Relaxed structures: NaOH

Films of NaOH with (010) faces were cut to different thicknesses. Each has the bulk's composition, and bare surfaces. The in-plane lattice was held at the bulk's, and all atoms relaxed.

The (010) surface of NaOH (P21/m), 5.1 Å film, relaxed in PBEsol (VASP):
9
Lattice="5.6549 0.0007 0 -0.9937 3.2584 0 0 0 16.3707" pbc="T T F"
H 2.894 3.172 5.886
O 3.981 0.592 6.579
Na 0.526 1.115 6.693
Na 3.626 2.17 8.185
O 0.355 2.835 8.185
H 1.277 3.18 8.185
Na 0.526 1.115 9.678
O 3.981 0.592 9.792
H 2.894 3.172 10.484

The (010) surface of NaOH (P21/m), 6.7 Å film, relaxed in PBEsol (VASP):
12
Lattice="5.6549 0.0007 0 -0.9937 3.2584 0 0 0 18.0561" pbc="T T F"
H 2.763 2.913 6.083
O 3.806 0.389 6.722
Na 0.337 0.992 6.683
H 1.278 3.105 7.658
O 0.398 2.788 8.008
Na 3.737 2.076 8.335
Na 0.925 1.183 9.721
O 4.264 0.471 10.048
H 3.383 0.154 10.399
O 0.855 2.87 11.334
Na 4.325 2.267 11.373
H 1.898 0.346 11.973

The (010) surface of NaOH (P21/m), 8.4 Å film, relaxed in PBEsol (VASP):
15
Lattice="5.6549 0.0007 0 -0.9937 3.2584 0 0 0 19.7415" pbc="T T F"
H 2.862 3.101 5.93
O 3.924 0.493 6.652
Na 0.472 1.091 6.775
H 1.385 3.188 7.734
O 0.524 2.884 8.131
Na 3.757 2.155 8.23
H 3.265 0.203 9.871
O 4.192 0.521 9.871
Na 0.734 1.172 9.871
Na 3.757 2.155 11.511
O 0.524 2.884 11.61
H 1.385 3.188 12.007
Na 0.472 1.091 12.967
O 3.924 0.493 13.09
H 2.862 3.101 13.811
